Relaxed structures: HfMo2Si6

In HfMo2Si6, every Mo atom was replaced by V, Nb, Ta or W. Each began in the structure of HfMo2Si6, and the atoms and the lattice relaxed within its symmetry.

HfMo2Si6 (C222), relaxed in optB86b-vdW (VASP):
{"group": "C222", "cell": {"a": 4.819, "b": 8.186, "c": 6.538}, "sites": [["Hf", "2c", 0, 0.5, 0.5], ["Mo", "4k", 0.25, 0.25, 0.8302], ["Si", "4h", 0, 0.1571, 0.5], ["Si", "8l", 0.2371, 0.0852, 0.1628]]}

HfV2Si6 (C222), relaxed in PBEsol (GPAW):
{"group": "C222", "cell": {"a": 4.719, "b": 8.073, "c": 6.475}, "sites": [["Hf", "2c", 0, 0.5, 0.5], ["Si", "4h", 0, 0.1592, 0.5], ["Si", "8l", 0.24, 0.086, 0.1575], ["V", "4k", 0.25, 0.25, 0.831]]}

HfNb2Si6 (C222), relaxed in r2SCAN (VASP):
{"group": "C222", "cell": {"a": 4.856, "b": 8.354, "c": 6.65}, "sites": [["Hf", "2c", 0, 0.5, 0.5], ["Nb", "4k", 0.25, 0.25, 0.8318], ["Si", "4h", 0, 0.1551, 0.5], ["Si", "8l", 0.2394, 0.0821, 0.1629]]}

HfW2Si6 (C222), relaxed in PBEsol (GPAW):
{"group": "C222", "cell": {"a": 4.787, "b": 8.136, "c": 6.525}, "sites": [["Hf", "2c", 0, 0.5, 0.5], ["Si", "4h", 0, 0.1573, 0.5], ["Si", "8l", 0.2383, 0.0838, 0.1636], ["W", "4k", 0.25, 0.25, 0.8314]]}

HfW2Si6 (C222), relaxed in optB86b-vdW (VASP):
{"group": "C222", "cell": {"a": 4.821, "b": 8.18, "c": 6.541}, "sites": [["Hf", "2c", 0, 0.5, 0.5], ["Si", "4h", 0, 0.1567, 0.5], ["Si", "8l", 0.2381, 0.0841, 0.1636], ["W", "4k", 0.25, 0.25, 0.8306]]}
